Computed properties of Mg2GaSbN4 (Pmc21)

Mg2GaSbN4 was derived from Mg2GaSbN4 (Pmn21) by rearranging the Ga and Sb atoms into a pattern of space group Pmc21.

We optimised the atoms and lattice with plane-wave HSE06 in VASP, keeping the symmetry. For comparison we relaxed it with r2SCAN (VASP) and the machine-learned potential PET-MAD-S 1.6.

Computing times, on virtual CPUs of a shared Intel Xeon server
Method | k-points | One run
HSE06 (VASP) | 3×3×3 | not given
r2SCAN (VASP) | 4×4×5 | not given
GLLB-SC (GPAW) | 4×4×5 | 3.5 min on 4 CPUs
M08-SO (VASP) | 2×3×3 | not given
PET-MAD-S 1.6 | n/a | under 1 s on 1 CPU
One run is the wall time to compute the 16-atom cell from scratch, at fixed geometry with those k-points, plus any analysis of its bands, orbitals and charges, which differs between methods. Semilocal runs correct the energies, forces and stresses of HSE06 (VASP) for a coarse k-mesh, and a single run's time leaves them out.

Spin-orbit coupling is left out of the properties listed below, though the crystal holds Sb. The HSE06 k-mesh is coarse, which can put its gap about 0.05 eV off.

data_Mg2GaSbN4
_symmetry_space_group_name_H-M 'Pmc21'
_symmetry_Int_Tables_number 26
_cell_length_a 6.589
_cell_length_b 5.858
_cell_length_c 5.341
_cell_angle_alpha 90
_cell_angle_beta 90
_cell_angle_gamma 90
loop_
_atom_site_label
_atom_site_fract_x
_atom_site_fract_y
_atom_site_fract_z
N1 0 0.3492 0.3625
N2 0.5 0.3468 0.3719
N3 0.2481 0.1742 0.8872
Mg1 0.2355 0.1681 0.4937
Ga1 0 0.3542 0.0066
Sb1 0.5 0.6734 0.4931

Property | HSE06 | r2SCAN | PET-MAD-S 1.6
Band gap (eV) | 2.14 | 1.28 | n/a
Formation energy (eV/atom) | −0.422 | −0.550 | −0.521
Volume per atom (Å³) | 12.89 | 12.94 | 13.04
Bulk modulus (GPa) | n/a | n/a | 132
Harmonic-mean electron mass (m_e) | n/a | 0.179 | n/a

In HSE06 the gap is indirect. M08-SO typically makes a semiconductor's gap 1.7 eV too wide. The hybrid M08-SO in the program VASP disagrees on the band gap, giving 4.59 eV.

At 0 K, PET-MAD-S 1.6 finds no imaginary vibration in a supercell of 32 atoms. In HSE06 another ordering, of space group Pmn21, lies 60 meV/atom lower.